Crystal record: TiRh2Ga (P4/mmm)

This crystal was built from VRh2Ga (P4/mmm) by replacing V by Ti.

How was it computed?
PBEsol: plane-wave DFT (our DFT code), gave the structure
r2SCAN: meta-GGA DFT (our DFT code), relaxed for itself

Computing times, on virtual CPUs of a shared AMD EPYC server
Method | k-points | One run
PBEsol (our DFT code) | 13×13×6 | 17 s on 1 CPU
r2SCAN (our DFT code) | 13×13×6 | 35 s on 1 CPU
HSE06 (our DFT code) | 11×11×5 | 54 s on 4 CPUs
HISS (our DFT code) | 11×11×5 | 59 s on 4 CPUs
One run is the wall time to compute the 4-atom cell from scratch, at fixed geometry with those k-points, plus any analysis of its bands, orbitals and charges, which differs between methods.

The plasma energy is the unscreened one, from the bands' slopes on the Fermi surface, which was sampled on a fine grid of its own, and not on the k-mesh. It is not the plasmon's energy, which is shifted by transitions between bands. Among metals that have been measured, Drude fits to optical data mostly come within 10% of such values for simple and noble metals. They are up to about 40% lower for transition metals and their compounds, and lower still for strongly correlated ones. The mean over directions is a root mean square. The product ρλ of resistivity and mean free path follows from the Fermi surface alone, which was sampled on a fine grid of its own, and not on the k-mesh. It assumes one mean free path λ for all electrons, and gives neither ρ nor λ by itself. The smaller it is, the less resistivity a thin film's or wire's surfaces add. As a guide to real films it is rough: among metals that have been measured, fits to resistivity against thickness match it for some, and are larger for most, at times tenfold. The mean over directions is a harmonic one, and can be far from the value in any one direction: here the values in the basal plane and along c differ by a factor of up to 1.6.

Where are the atoms?
The crystal is tetragonal (P4/mmm). Its primitive cell in extended XYZ format, in Å:
4
Lattice="2.9144 0 0 0 2.9144 0 0 0 6.5579" pbc="T T T"
Ti 1.457 1.457 0
Ga 1.457 1.457 3.279
Rh 0 0 1.693
Rh 0 0 4.865

What is known of its stability?
At 0 K, PBEsol finds an imaginary vibration in a supercell of 200 atoms, which may only come from too few k-points, though PBEsol in the program VASP finds no imaginary vibration at the zone centre.

What does the calculation predict?
Property | PBEsol | r2SCAN
Formation energy (eV/atom) | −0.771 | −0.815
Volume per atom (Å³) | 13.93 | 14.13
Drude plasma energy (mean over directions), in eV | 5.11 | 5.00
Resistivity times mean free path, ρλ (mean over directions), in 10⁻¹⁶ Ω m² | 9.40 | 10.73

It has no band gap in PBEsol, and the states at the Fermi level are mainly Ti d and Rh d. It has none in HSE06 or HISS either. The machine-learned potential PET-MAD-S 1.6 has no result, as it relaxes the crystal to another structure.